Relaxed structures: LaInBi

In LaInBi, every Bi atom was replaced by Sb or Pb. Each began in the structure of LaInBi, and the atoms and the lattice relaxed within its symmetry.

LaInSb (I41md), held on the lattice of LaInBi, relaxed in PBE:
{"group": "I4_1md", "cell": {"a": 4.428, "c": 20.396}, "sites": [["In", "4a", 0, 0, 0.1696], ["La", "4a", 0, 0, 0.7599], ["Sb", "4a", 0, 0, 0.3205]]}
